Relaxed structures: Pd2Ga2Al

In Pd2Ga2Al, a fraction x of the Al atoms was replaced by Cd. Every composition used one cell of 15 atoms with 3 of these sites, and the atoms and the lattice relaxed.

Pd2Ga2Al (P-3m1), relaxed in PBEsol (VASP):
{"group": "P-3m1", "cell": {"a": 4.221, "c": 5.138}, "sites": [["Al", "1a", 0, 0, 0], ["Ga", "2d", "1/3", "2/3", 0.36], ["Pd", "2d", "1/3", "2/3", 0.8505]]}

Pd2Ga2Al (P-3m1), relaxed in optPBE-vdW (VASP):
{"group": "P-3m1", "cell": {"a": 4.291, "c": 5.252}, "sites": [["Al", "1a", 0, 0, 0], ["Ga", "2d", "1/3", "2/3", 0.6392], ["Pd", "2d", "1/3", "2/3", 0.1499]]}

Pd6Ga6Al2Cd (R-3), relaxed in PBEsol (VASP):
{"group": "R-3", "cell": {"a": 7.43, "c": 15.389}, "sites": [["Al", "6c", 0, 0, 0.3334], ["Cd", "3a", 0, 0, 0], ["Ga", "18f", 0.0002, 0.3308, 0.8813], ["Pd", "18f", 0.0008, 0.6553, 0.9481]]}

Pd6Ga6Al2Cd (R-3), relaxed in optPBE-vdW (VASP):
{"group": "R-3", "cell": {"a": 7.561, "c": 15.722}, "sites": [["Al", "6c", 0, 0, 0.3333], ["Cd", "3a", 0, 0, 0], ["Ga", "18f", 0.0002, 0.6703, 0.1187], ["Pd", "18f", 0.0009, 0.6537, 0.9476]]}

Pd6Ga6AlCd2 (R-3), relaxed in PBEsol (VASP):
{"group": "R-3", "cell": {"a": 7.565, "c": 15.282}, "sites": [["Al", "3a", 0, 0, 0], ["Cd", "6c", 0, 0, 0.3308], ["Ga", "18f", 0.0003, 0.666, 0.117], ["Pd", "18f", 0.0023, 0.3187, 0.0537]]}

Pd6Ga6AlCd2 (R-3), relaxed in optPBE-vdW (VASP):
{"group": "R-3", "cell": {"a": 7.735, "c": 15.555}, "sites": [["Al", "3a", 0, 0, 0], ["Cd", "6c", 0, 0, 0.3316], ["Ga", "18f", 0.0004, 0.6662, 0.1166], ["Pd", "18f", 0.002, 0.3157, 0.0543]]}

Pd2Ga2Cd (P-3m1), relaxed in r2SCAN (VASP):
{"group": "P-3m1", "cell": {"a": 4.467, "c": 5.089}, "sites": [["Cd", "1a", 0, 0, 0], ["Ga", "2d", "1/3", "2/3", 0.3415], ["Pd", "2d", "1/3", "2/3", 0.8284]]}

Pd2Ga2Cd (P-3m1), relaxed in PBEsol (VASP):
{"group": "P-3m1", "cell": {"a": 4.438, "c": 5.064}, "sites": [["Cd", "1a", 0, 0, 0], ["Ga", "2d", "1/3", "2/3", 0.3409], ["Pd", "2d", "1/3", "2/3", 0.8293]]}

Pd2Ga2Cd (P-3m1), relaxed in optPBE-vdW (VASP):
{"group": "P-3m1", "cell": {"a": 4.557, "c": 5.136}, "sites": [["Cd", "1a", 0, 0, 0], ["Ga", "2d", "1/3", "2/3", 0.6607], ["Pd", "2d", "1/3", "2/3", 0.1714]]}
